LiAgV2O6 (C2/c)

The starting structure is that of AgVO3 (C2/c), with the Ag on one of its sites replaced by Li.

VASP relaxed the atoms and the lattice in PBE+U, with PBE PAW potentials (Li_sv, O, V_pv, Ag), a 520 eV cutoff, Gaussian smearing of 0.05 eV, U = 3.25 eV on V d and 3×3×4 k-points along the computed cell's own vectors. r2SCAN was run once at that geometry, with no U, from the same starting spins. The spins are collinear and spin–orbit coupling is left out, so no moment has an orbital part. An atom's moment is the part within a sphere round it, so the atoms' moments needn't add up to the cell's.

Computing times, on virtual CPUs of a shared Intel Xeon server
Method | k-points | Work | Runs | Total CPU time
PBE+U (VASP) | 3×3×4 | 1 cell of 20 atoms, relaxed | 15 | 2.7 h
r2SCAN (VASP) | 3×3×4 | 1 cell of 20 atoms, fixed geometry | 1 | 34 min
A total includes any relaxation, mostly from another method's geometry, and further runs for band edges, spin states, other properties or references, whose cells and meshes can differ.

The PBE+U formation energy is against the pure elements, each relaxed by the same method but with no U on V. It includes the fitted corrections of Wang et al. (2021) that the Materials Project uses: −0.687 eV for each O and −1.700 eV for each V. In a test on known compounds, such values lay typically 0.05 eV per atom from measured enthalpies, and over 0.18 in one case of ten. It doesn't show whether the crystal is stable against other compounds.

The crystal is monoclinic, C2/c (No. 15), with a = 10.586 Å, b = 10.411 Å, c = 5.851 Å, β = 114.0°. These and the sites are of the conventional cell, and the computed one has 20 atoms.

Element | Site | Position | Spin moment in PBE+U (μB) | Spin moment in r2SCAN (μB)
Li | 4e | 0, 0.2939, 1/4 | 0.00 | 0.00
O | 8f | 0.3558, 0.4706, 0.0465 | 0.00 | 0.00
O | 8f | 0.1166, 0.2274, 0.5927 | 0.00 | 0.00
O | 8f | 0.1316, 0.4021, 0.1718 | 0.00 | 0.00
V | 8f | 0.1920, 0.0854, 0.7053 | 0.00 | 0.00
Ag | 4e | 0, 0.6125, 1/4 | 0.00 | 0.00

Net spin moment of the 20-atom cell: PBE+U gives 0.00 μB, r2SCAN gives 0.00 μB
Formation energy: PBE+U gives −2.102 eV/atom
Volume: PBE+U gives 14.73 Å³ per atom

In PBE+U the state given has no atom with a moment of 0.1 μB or more, and a gap at the computed k-points. Its spins started with sizes of 3 μB on V. The crystal was first relaxed from a start with parallel spins, and two other patterns of signs were then tried at that geometry. Both ended with much the same moments as the first. An order that wasn't tried may lie lower. The relaxation kept the symmetry of the atoms and their starting spins. Any distortions of under 0.02 Å were then averaged out.